Computed properties of La3Zn2 (Immm)

La3Zn2 was derived from La3In2 (Immm) by replacing In by Zn.

How was it computed?
The geometry is from r2SCAN (our DFT code, 500 eV cutoff) under symmetry constraints. Values from the hybrid HSE06 (our DFT code) follow a separate relaxation.

Computing times, on virtual CPUs of a shared AMD EPYC server
Method | k-points | One run
r2SCAN (our DFT code) | 8×8×8 | 58 s on 1 CPU
LAK (VASP) | 8×8×8 | not given
HSE06 (our DFT code) | 7×7×7 | 47 s on 6 CPUs
One run is the wall time to compute the 5-atom cell from scratch, at fixed geometry with those k-points, plus any analysis of its bands, orbitals and charges, which differs between methods.

A machine-learned potential finds that this structure, once disturbed, distorts and gains at least 10 meV per atom. The plasma energy is the unscreened one, from the bands' slopes on the Fermi surface, which was sampled on a fine grid of its own, and not on the k-mesh. It is not the plasmon's energy, which is shifted by transitions between bands. Among metals that have been measured, Drude fits to optical data mostly come within 10% of such values for simple and noble metals. They are up to about 40% lower for transition metals and their compounds, and lower still for strongly correlated ones. The mean over directions is a root mean square. The product ρλ of resistivity and mean free path follows from the Fermi surface alone, which was sampled on a fine grid of its own, and not on the k-mesh. It assumes one mean free path λ for all electrons, and gives neither ρ nor λ by itself. The smaller it is, the less resistivity a thin film's or wire's surfaces add. As a guide to real films it is rough: among metals that have been measured, fits to resistivity against thickness match it for some, and are larger for most, at times tenfold. The mean over directions is a harmonic one. HSE06 tends to make a metal's bands too wide and its moments too large, so a GGA is often nearer to measurement.

Where are the atoms?
The crystal is orthorhombic (Immm). Its primitive cell in POSCAR format:
La3Zn2
1.0
-2.5139 3.5269 3.9823
2.5139 -3.5269 3.9823
2.5139 3.5269 -3.9823
Zn La
2 3
Direct
0.6888 0.5 0.1888
0.3112 0.5 0.8112
0 0 0
0.3013 0.8013 0.5
0.6987 0.1987 0.5

What does the calculation predict?
Property | r2SCAN | HSE06
Formation energy (eV/atom) | −0.214 | −0.210
Volume per atom (Å³) | 28.25 | 29.08
Drude plasma energy (mean over directions), in eV | 3.07 | n/a
Resistivity times mean free path, ρλ (mean over directions), in 10⁻¹⁶ Ω m² | 16.3 | n/a

It has no band gap in r2SCAN, and the states at the Fermi level are mainly La d. It has none in HSE06 either.

What is known of its stability?
At 0 K, PBEsol in our DFT code finds a vibration that is very soft or unstable.